Relaxed structures: PdCu5Zn6

Films of PdCu5Zn6 with (010) faces were cut to different thicknesses. Each has the bulk's composition, and bare surfaces. Indices refer to the conventional cell of the ordered crystal (Cmmm). On the tetragonal axes of the simpler crystal in which Cu and Pd aren't told apart, (010) is of the type {110}. The in-plane lattice was held at the bulk's, and all atoms relaxed.

PdCu5Zn6 (Cmmm), relaxed in PBEsol:
{"group": "Cmmm", "cell": {"a": 3.802, "b": 11.443, "c": 6.94}, "sites": [["Cu", "2d", 0, 0, 0.5], ["Cu", "4i", 0, 0.3289, 0], ["Cu", "4j", 0, 0.3319, 0.5], ["Pd", "2a", 0, 0, 0], ["Zn", "4l", 0, 0.5, 0.2562], ["Zn", "8n", 0, 0.1674, 0.2538]]}

PdCu5Zn6 (Cmmm), relaxed in r2SCAN+D3(BJ):
{"group": "Cmmm", "cell": {"a": 3.815, "b": 11.475, "c": 6.83}, "sites": [["Cu", "2d", 0, 0, 0.5], ["Cu", "4i", 0, 0.3289, 0], ["Cu", "4j", 0, 0.3321, 0.5], ["Pd", "2a", 0, 0, 0], ["Zn", "4l", 0, 0.5, 0.2567], ["Zn", "8n", 0, 0.1676, 0.2542]]}

The (010) surface of PdCu5Zn6 (Cmmm), 5.7 Å film, relaxed in r2SCAN:
12
Lattice="6.9007 0 0 0 3.8374 0 0 0 16.9153" pbc="T T F"
Zn 1.761 1.919 6.452
Zn 5.14 1.919 6.452
Cu 0 0 6.593
Cu 3.45 0 6.647
Zn 1.746 0 8.458
Zn 5.155 0 8.458
Pd 0 1.919 8.458
Cu 3.45 1.919 8.458
Cu 0 0 10.323
Cu 3.45 0 10.268
Zn 1.761 1.919 10.464
Zn 5.14 1.919 10.464

The (010) surface of PdCu5Zn6 (Cmmm), 5.7 Å film, relaxed in PBEsol:
12
Lattice="6.9402 0 0 0 3.8025 0 0 0 16.9153" pbc="T T F"
Zn 1.77 1.901 6.464
Zn 5.171 1.901 6.464
Cu 0 0 6.607
Cu 3.47 0 6.661
Zn 1.755 0 8.458
Zn 5.186 0 8.458
Pd 0 1.901 8.458
Cu 3.47 1.901 8.458
Cu 0 0 10.308
Cu 3.47 0 10.254
Zn 1.77 1.901 10.452
Zn 5.171 1.901 10.452

The (010) surface of PdCu5Zn6 (Cmmm), 5.7 Å film, relaxed in r2SCAN+D3(BJ):
12
Lattice="6.8329 0 0 0 3.8139 0 0 0 16.9153" pbc="T T F"
Zn 1.741 1.907 6.436
Zn 5.092 1.907 6.436
Cu 0 0 6.581
Cu 3.416 0 6.629
Zn 1.736 0 8.458
Zn 5.097 0 8.458
Pd 0 1.907 8.458
Cu 3.416 1.907 8.458
Cu 0 0 10.334
Cu 3.416 0 10.287
Zn 1.741 1.907 10.479
Zn 5.092 1.907 10.479

The (010) surface of PdCu5Zn6 (Cmmm), 11.4 Å film, relaxed in r2SCAN:
24
Lattice="6.9007 0 0 0 3.8374 0 0 0 22.6371" pbc="T T F"
Zn 1.771 1.919 6.458
Zn 5.13 1.919 6.458
Cu 0 0 6.573
Cu 3.45 0 6.602
Zn 1.763 0 8.443
Zn 5.138 0 8.443
Pd 0 1.919 8.432
Cu 3.45 1.919 8.471
Cu 0 0 10.402
Cu 3.45 0 10.37
Zn 1.74 1.919 10.375
Zn 5.161 1.919 10.375
Cu 0 1.919 12.235
Zn 1.74 0 12.262
Zn 5.161 0 12.262
Cu 3.45 1.919 12.267
Pd 0 0 14.205
Cu 3.45 0 14.166
Zn 1.763 1.919 14.194
Zn 5.138 1.919 14.194
Cu 3.45 1.919 16.035
Cu 0 1.919 16.064
Zn 1.771 0 16.179
Zn 5.13 0 16.179

The (010) surface of PdCu5Zn6 (Cmmm), 11.4 Å film, relaxed in PBEsol:
24
Lattice="6.9402 0 0 0 3.8025 0 0 0 22.6371" pbc="T T F"
Zn 1.766 1.901 6.495
Zn 5.175 1.901 6.495
Cu 0 0 6.617
Cu 3.47 0 6.645
Zn 1.769 0 8.463
Zn 5.172 0 8.463
Pd 0 1.901 8.474
Cu 3.47 1.901 8.482
Cu 0 0 10.418
Cu 3.47 0 10.373
Zn 1.756 1.901 10.382
Zn 5.184 1.901 10.382
Cu 0 1.901 12.219
Zn 1.756 0 12.255
Zn 5.184 0 12.255
Cu 3.47 1.901 12.265
Pd 0 0 14.163
Cu 3.47 0 14.155
Zn 1.769 1.901 14.174
Zn 5.172 1.901 14.174
Cu 0 1.901 16.02
Cu 3.47 1.901 15.993
Zn 1.766 0 16.142
Zn 5.175 0 16.142

The (010) surface of PdCu5Zn6 (Cmmm), 11.4 Å film, relaxed in r2SCAN+D3(BJ):
24
Lattice="6.8329 0 0 0 3.8139 0 0 0 22.6371" pbc="T T F"
Zn 1.753 1.907 6.455
Zn 5.08 1.907 6.455
Cu 0 0 6.574
Cu 3.416 0 6.599
Pd 0 1.907 8.439
Zn 1.751 0 8.452
Zn 5.082 0 8.452
Cu 3.416 1.907 8.479
Cu 0 0 10.402
Cu 3.416 0 10.375
Zn 1.722 1.907 10.379
Zn 5.111 1.907 10.379
Cu 0 1.907 12.235
Zn 1.722 0 12.258
Zn 5.111 0 12.258
Cu 3.416 1.907 12.262
Pd 0 0 14.199
Cu 3.416 0 14.158
Zn 1.751 1.907 14.185
Zn 5.082 1.907 14.185
Cu 3.416 1.907 16.038
Cu 0 1.907 16.063
Zn 1.753 0 16.182
Zn 5.08 0 16.182

The (010) surface of PdCu5Zn6 (Cmmm), 17.2 Å film, relaxed in r2SCAN:
36
Lattice="6.9007 0 0 0 3.8374 0 0 0 28.3588" pbc="T T F"
Zn 1.754 1.919 6.448
Zn 5.146 1.919 6.448
Cu 0 0 6.554
Cu 3.45 0 6.592
Zn 1.757 0 8.415
Zn 5.144 0 8.415
Pd 0 1.919 8.434
Cu 3.45 1.919 8.431
Cu 3.45 0 10.331
Cu 0 0 10.397
Zn 1.741 1.919 10.358
Zn 5.16 1.919 10.358
Zn 1.759 0 12.248
Zn 5.142 0 12.248
Cu 0 1.919 12.212
Cu 3.45 1.919 12.224
Pd 0 0 14.179
Cu 3.45 0 14.179
Zn 1.777 1.919 14.179
Zn 5.124 1.919 14.179
Zn 1.759 0 16.11
Zn 5.142 0 16.11
Cu 0 1.919 16.147
Cu 3.45 1.919 16.135
Cu 0 0 17.962
Cu 3.45 0 18.028
Zn 1.741 1.919 18
Zn 5.16 1.919 18
Zn 1.757 0 19.944
Zn 5.144 0 19.944
Pd 0 1.919 19.925
Cu 3.45 1.919 19.928
Cu 0 0 21.805
Cu 3.45 0 21.767
Zn 1.754 1.919 21.911
Zn 5.146 1.919 21.911

The (010) surface of PdCu5Zn6 (Cmmm), 17.2 Å film, relaxed in PBEsol:
36
Lattice="6.9402 0 0 0 3.8025 0 0 0 28.3588" pbc="T T F"
Zn 1.76 1.901 6.516
Zn 5.18 1.901 6.516
Cu 0 0 6.63
Cu 3.47 0 6.665
Zn 1.764 0 8.47
Zn 5.177 0 8.47
Pd 0 1.901 8.493
Cu 3.47 1.901 8.481
Cu 0 0 10.431
Cu 3.47 0 10.365
Zn 1.754 1.901 10.393
Zn 5.186 1.901 10.393
Cu 0 1.901 12.227
Cu 3.47 1.901 12.244
Zn 1.767 0 12.266
Zn 5.173 0 12.266
Pd 0 0 14.179
Cu 3.47 0 14.179
Zn 1.782 1.901 14.179
Zn 5.158 1.901 14.179
Zn 1.767 0 16.093
Zn 5.173 0 16.093
Cu 0 1.901 16.132
Cu 3.47 1.901 16.115
Cu 0 0 17.927
Cu 3.47 0 17.993
Zn 1.754 1.901 17.966
Zn 5.186 1.901 17.966
Zn 1.764 0 19.889
Zn 5.177 0 19.889
Pd 0 1.901 19.866
Cu 3.47 1.901 19.878
Cu 0 0 21.729
Cu 3.47 0 21.694
Zn 1.76 1.901 21.843
Zn 5.18 1.901 21.843

The (010) surface of PdCu5Zn6 (Cmmm), 17.2 Å film, relaxed in r2SCAN+D3(BJ):
36
Lattice="6.8329 0 0 0 3.8139 0 0 0 28.3588" pbc="T T F"
Zn 1.738 1.907 6.459
Zn 5.095 1.907 6.459
Cu 0 0 6.572
Cu 3.416 0 6.605
Zn 1.745 0 8.439
Zn 5.088 0 8.439
Pd 0 1.907 8.458
Cu 3.416 1.907 8.457
Cu 0 0 10.414
Cu 3.416 0 10.352
Zn 1.725 1.907 10.379
Zn 5.108 1.907 10.379
Cu 0 1.907 12.226
Cu 3.416 1.907 12.236
Zn 1.742 0 12.259
Zn 5.091 0 12.259
Pd 0 0 14.179
Cu 3.416 0 14.179
Zn 1.763 1.907 14.179
Zn 5.07 1.907 14.179
Zn 1.742 0 16.1
Zn 5.091 0 16.1
Cu 0 1.907 16.133
Cu 3.416 1.907 16.122
Cu 0 0 17.944
Cu 3.416 0 18.006
Zn 1.725 1.907 17.98
Zn 5.108 1.907 17.98
Zn 1.745 0 19.92
Zn 5.088 0 19.92
Pd 0 1.907 19.901
Cu 3.416 1.907 19.902
Cu 0 0 21.787
Cu 3.416 0 21.754
Zn 1.738 1.907 21.9
Zn 5.095 1.907 21.9
